Orthorhombic ZrSi3S8 from first principles

ZrSi3S8 was modelled from ZrTi3O8 (C222; itself made from TiO2 by substitution) by replacing O by S, then replacing Ti by Si.

We optimised the atoms and lattice with plane-wave r2SCAN in VASP, keeping the symmetry. We then ran the hybrid HSE06 (VASP) on the result. For comparison we relaxed it with PBE (VASP).

Computing times, on virtual CPUs of a shared server
Method | k-points | One run
r2SCAN (VASP) | 6×6×5 | not given
r2SCAN (GPAW) | 6×6×5 | 5.4 min on 8 CPUs
PBE (VASP) | 6×6×5 | not given
HSE06 (VASP) | 3×3×3 | not given
One run is the wall time to compute the 12-atom cell from scratch, at fixed geometry with those k-points, plus any analysis of its bands, orbitals and charges, which differs between methods.

A machine-learned potential finds that this structure, once disturbed, distorts and gains at least 269 meV per atom. The formation energy's elemental references include the S8 molecule.

Band gap (eV): r2SCAN gives 1.04, HSE06 gives 1.62, PBE gives 0.72
Formation energy (eV/atom): r2SCAN gives −0.617, PBE gives −0.500
Volume per atom (Å³): r2SCAN gives 20.38, PBE gives 20.82
Harmonic-mean electron mass (m_e): PBE gives 0.253

In r2SCAN the gap is nearly direct; the valence edge is mainly S p; the conduction edge is mainly S p and Si s.

At 0 K, the machine-learned potential PET-OMAD-S finds it unstable, with imaginary vibration at the zone centre (down to 190i cm⁻¹).

The crystal is orthorhombic (C222). Its primitive cell in extended XYZ format, in Å:
12
Lattice="-6.2849 0.0409 0 2.581 -5.7306 0 0 0 6.8101" pbc="T T T"
S -3.706 -1.638 3.405
S -0.556 -1.693 4.997
S 0.002 -4.052 3.405
S -3.148 -3.996 4.997
S 0.535 -4.399 0
S -2.38 -4.496 1.813
S -4.239 -1.291 0
S -1.323 -1.194 1.813
Si 1.291 -2.865 5.028
Si -1.852 -2.845 3.405
Si -3.142 0.02 1.782
Zr 0 0 0